Relaxed structures: ZnO

A uniaxial stress strained ZnO along [001]. Positive strain is tensile. The atoms and the rest of the lattice relaxed, so that the only stress is the imposed one.

ZnO (Fm-3m), relaxed in SCAN+rVV10 (VASP):
{"group": "Fm-3m", "cell": {"a": 4.26}, "sites": [["O", "4b", 0, 0, 0.5], ["Zn", "4a", 0, 0, 0]]}

ZnO (Fm-3m), -0.75% uniaxial strain along [001], relaxed in r2SCAN (VASP):
{"group": "I4/mmm", "cell": {"a": 3.034, "c": 4.246}, "sites": [["O", "2b", 0, 0, 0.5], ["Zn", "2a", 0, 0, 0]]}

ZnO (Fm-3m), -0.75% uniaxial strain along [001], relaxed in SCAN+rVV10 (VASP):
{"group": "I4/mmm", "cell": {"a": 3.022, "c": 4.228}, "sites": [["O", "2b", 0, 0, 0.5], ["Zn", "2a", 0, 0, 0]]}

ZnO (Fm-3m), +0.75% uniaxial strain along [001], relaxed in r2SCAN (VASP):
{"group": "I4/mmm", "cell": {"a": 3.017, "c": 4.311}, "sites": [["O", "2b", 0, 0, 0.5], ["Zn", "2a", 0, 0, 0]]}

ZnO (Fm-3m), +0.75% uniaxial strain along [001], relaxed in SCAN+rVV10 (VASP):
{"group": "I4/mmm", "cell": {"a": 3.004, "c": 4.292}, "sites": [["O", "2b", 0, 0, 0.5], ["Zn", "2a", 0, 0, 0]]}

ZnO (Fm-3m), +1.5% uniaxial strain along [001], relaxed in r2SCAN (VASP):
{"group": "I4/mmm", "cell": {"a": 3.009, "c": 4.343}, "sites": [["O", "2b", 0, 0, 0.5], ["Zn", "2a", 0, 0, 0]]}

ZnO (Fm-3m), +1.5% uniaxial strain along [001], relaxed in SCAN+rVV10 (VASP):
{"group": "I4/mmm", "cell": {"a": 2.995, "c": 4.324}, "sites": [["O", "2b", 0, 0, 0.5], ["Zn", "2a", 0, 0, 0]]}

ZnO (Fm-3m), +1.5% uniaxial strain along [001], other dimensions held, relaxed in r2SCAN (VASP):
{"group": "I4/mmm", "cell": {"a": 3.025, "c": 4.343}, "sites": [["O", "2b", 0, 0, 0.5], ["Zn", "2a", 0, 0, 0]]}

ZnO (Fm-3m), +1.5% uniaxial strain along [001], other dimensions held, relaxed in SCAN+rVV10 (VASP):
{"group": "I4/mmm", "cell": {"a": 3.013, "c": 4.324}, "sites": [["O", "2b", 0, 0, 0.5], ["Zn", "2a", 0, 0, 0]]}
